Relaxed structures: LaVO4

In LaVO4, every V atom was replaced by As, Nb or Ta. Each began in the structure of LaVO4, and the atoms and the lattice relaxed within its symmetry.

LaTaO4 (I41/amd), held on the lattice of LaVO4, relaxed in HSE06:
{"group": "I4_1/amd", "origin": 2, "cell": {"a": 7.465, "c": 6.511}, "sites": [["La", "4b", 0, 0.25, 0.375], ["O", "16h", 0, 0.0619, 0.6968], ["Ta", "4a", 0, 0.25, 0.875]]}

LaTaO4 (I41/amd), held on the lattice of LaVO4, relaxed in PBEsol:
{"group": "I4_1/amd", "origin": 2, "cell": {"a": 7.432, "c": 6.488}, "sites": [["La", "4b", 0, 0.25, 0.375], ["O", "16h", 0, 0.0608, 0.6953], ["Ta", "4a", 0, 0.25, 0.875]]}

LaTaO4 (I41/amd), held on the lattice of LaVO4, relaxed in r2SCAN:
{"group": "I4_1/amd", "origin": 2, "cell": {"a": 7.467, "c": 6.544}, "sites": [["La", "4b", 0, 0.25, 0.375], ["O", "16h", 0, 0.0615, 0.6972], ["Ta", "4a", 0, 0.25, 0.875]]}
